Relaxed structures: K3SbTe4

In K3SbTe4, one Te atom in 16 was replaced by P or As. All runs used one cell of 32 atoms, in which the atoms and the lattice relaxed.

P substituting for Te in K3SbTe4 (I-43m), 1 in 16, spin-polarized, relaxed in PBEsol (VASP):
{"group": "R3m", "cell": {"a": 11.803, "c": 29.026}, "sites": [["K", "9b", 0.0003, 0.5002, 0.7499], ["K", "9b", 0.0024, 0.5012, 0.2518], ["K", "9b", 0.0119, 0.5059, 0.5016], ["K", "9b", 0.1672, 0.3345, 0.3329], ["P", "3a", 0, 0, 0.8352], ["Sb", "3a", 0, 0, 0.2494], ["Sb", "3a", 0, 0, 0.5017], ["Sb", "3a", 0, 0, 0.7513], ["Sb", "3a", 0, 0, 0.9993], ["Te", "3a", 0, 0, 0.0939], ["Te", "3a", 0, 0, 0.3446], ["Te", "3a", 0, 0, 0.5968], ["Te", "9b", 0.0774, 0.5387, 0.1366], ["Te", "9b", 0.0786, 0.5393, 0.385], ["Te", "9b", 0.0791, 0.5396, 0.6341], ["Te", "9b", 0.0801, 0.54, 0.8841]]}

As substituting for Te in K3SbTe4 (I-43m), 1 in 16, spin-polarized, relaxed in PBEsol (VASP):
{"group": "R3m", "cell": {"a": 11.821, "c": 29.002}, "sites": [["As", "3a", 0, 0, 0.8396], ["K", "9b", 0.003, 0.5015, 0.2517], ["K", "9b", 0.0058, 0.5029, 0.5006], ["K", "9b", 0.1669, 0.3338, 0.0828], ["K", "9b", 0.1671, 0.3342, 0.3333], ["Sb", "3a", 0, 0, 0.25], ["Sb", "3a", 0, 0, 0.5011], ["Sb", "3a", 0, 0, 0.7514], ["Sb", "3a", 0, 0, 0.9989], ["Te", "3a", 0, 0, 0.0937], ["Te", "3a", 0, 0, 0.3453], ["Te", "3a", 0, 0, 0.5962], ["Te", "9b", 0.0768, 0.5384, 0.1365], ["Te", "9b", 0.0796, 0.5398, 0.3847], ["Te", "9b", 0.0799, 0.5399, 0.6335], ["Te", "9b", 0.0803, 0.5401, 0.8848]]}
